Relaxed structures: SiTe2

The amount of Re in SiTe2 was varied, by putting it in place of one Si atom in cells of 27 and 12 atoms. In each cell the atoms and the lattice relaxed.

SiTe2 (P-3m1), relaxed in optB88-vdW (SIESTA):
{"group": "P-3m1", "cell": {"a": 3.86, "c": 6.713}, "sites": [["Si", "1a", 0, 0, 0], ["Te", "2d", "1/3", "2/3", 0.2467]]}

Re substituting for Si in SiTe2 (P-3m1), 11.1% Re, relaxed in r2SCAN+rVV10 (VASP):
{"group": "R-3m", "cell": {"a": 11.473, "c": 19.833}, "sites": [["Re", "3a", 0, 0, 0], ["Si", "6c", 0, 0, 0.3284], ["Si", "18f", 0, 0.3359, 0], ["Te", "18h", 0.1067, 0.5534, 0.9186], ["Te", "18h", 0.1081, 0.2162, 0.5865], ["Te", "18h", 0.1096, 0.2192, 0.9229]]}

Re substituting for Si in SiTe2 (P-3m1), 11.1% Re, relaxed in rev-vdW-DF2 (VASP) (doubtful: it relaxed to a cell whose proportions differ from the given one's by over 8%):
{"group": "R-3m", "cell": {"a": 11.705, "c": 18.187}, "sites": [["Re", "3a", 0, 0, 0], ["Si", "6c", 0, 0, 0.3375], ["Si", "18f", 0, 0.3363, 0], ["Te", "18h", 0.109, 0.218, 0.918], ["Te", "18h", 0.1099, 0.2197, 0.2475], ["Te", "18h", 0.1107, 0.5554, 0.2424]]}

Re substituting for Si in SiTe2 (P-3m1), 11.1% Re, relaxed in optB88-vdW (SIESTA) (doubtful: it relaxed to a cell whose proportions differ from the given one's by over 8%):
{"group": "R-3m", "cell": {"a": 11.866, "c": 18.55}, "sites": [["Re", "3a", 0, 0, 0], ["Si", "6c", 0, 0, 0.3351], ["Si", "18f", 0, 0.3352, 0], ["Te", "18h", 0.1084, 0.2168, 0.9178], ["Te", "18h", 0.1105, 0.221, 0.5778], ["Te", "18h", 0.1108, 0.2215, 0.2478]]}

Re substituting for Si in SiTe2 (P-3m1), 25% Re, relaxed in r2SCAN+rVV10 (VASP):
{"group": "P-3m1", "cell": {"a": 7.907, "c": 5.862}, "sites": [["Re", "1a", 0, 0, 0], ["Si", "3e", 0, 0.5, 0], ["Te", "2d", "1/3", "2/3", 0.2686], ["Te", "6i", 0.1621, 0.3241, 0.7523]]}

Re substituting for Si in SiTe2 (P-3m1), 25% Re, relaxed in rev-vdW-DF2 (VASP):
{"group": "P-3m1", "cell": {"a": 8.011, "c": 5.65}, "sites": [["Re", "1a", 0, 0, 0], ["Si", "3e", 0, 0.5, 0], ["Te", "2d", "1/3", "2/3", 0.2773], ["Te", "6i", 0.1604, 0.3208, 0.7417]]}

Re substituting for Si in SiTe2 (P-3m1), 25% Re, relaxed in optB88-vdW (SIESTA):
{"group": "P-3m1", "cell": {"a": 8.027, "c": 5.938}, "sites": [["Re", "1a", 0, 0, 0], ["Si", "3e", 0, 0.5, 0], ["Te", "2d", "1/3", "2/3", 0.2733], ["Te", "6i", 0.1611, 0.3222, 0.7465]]}
